Relaxed structures: InGaAsSb

Films of InGaAsSb with (11-20) faces were cut to different thicknesses. Each has the bulk's composition, and bare surfaces. The in-plane lattice was held at the bulk's, and all atoms relaxed.

The (11-20) surface of InGaAsSb (R3m), 4.3 Å film, relaxed in PBEsol:
8
Lattice="7.5357 0 0 -2.4608 7.0411 0 0 0 15.1531" pbc="T T F"
Sb 1.001 4.47 6.004
As 6.173 1.086 6.48
Ga -1.07 3.397 7.259
In 1.546 6.891 7.323
In 2.777 3.37 7.83
Ga -2.301 6.917 7.894
As 4.943 4.606 8.673
Sb 2.231 0.949 9.149

The (11-20) surface of InGaAsSb (R3m), 6.5 Å film, relaxed in PBEsol:
12
Lattice="7.5357 0 0 -2.4608 7.0411 0 0 0 17.3063" pbc="T T F"
Sb 1.204 4.254 6.07
As 6.405 0.974 6.448
In 1.578 6.924 6.806
Ga -1.101 3.368 7.05
Ga 7.225 0.15 8.653
Sb 2.245 0.948 8.653
In 2.362 3.756 8.653
As 4.944 4.594 8.653
Ga -1.101 3.368 10.256
In 1.578 6.924 10.5
As 6.405 0.974 10.858
Sb 1.204 4.254 11.236

The (11-20) surface of InGaAsSb (R3m), 8.6 Å film, relaxed in PBEsol:
16
Lattice="7.5357 0 0 -2.4608 7.0411 0 0 0 19.4594" pbc="T T F"
Sb 1.152 4.294 5.901
As 6.401 0.959 6.581
In 1.597 6.842 6.98
Ga -1.005 3.365 7.154
In 2.51 3.657 8.306
Ga 7.324 0.064 8.689
As 5.002 4.543 8.686
Sb 2.316 0.92 8.823
Sb 1.086 4.441 10.636
As 6.232 1.022 10.774
Ga 6.094 3.585 10.771
In 3.74 0.136 11.154
Ga -2.235 6.886 12.305
In 2.828 3.321 12.48
As 5.171 4.479 12.878
Sb 2.383 0.774 13.559
